Relaxed structures: Nb4C3N

In Nb4C3N, every Nb atom was replaced by V, Cr, Zr or Hf. Each began in the structure of Nb4C3N, and the atoms and the lattice relaxed within its symmetry.

Cr4C3N (Pm-3m), held on the lattice of Nb4C3N, spin-polarized, relaxed in PBEsol (VASP):
{"group": "Pm-3m", "cell": {"a": 4.431}, "sites": [["C", "3c", 0, 0.5, 0.5], ["Cr", "1b", 0.5, 0.5, 0.5], ["Cr", "3d", 0, 0, 0.5], ["N", "1a", 0, 0, 0]]}
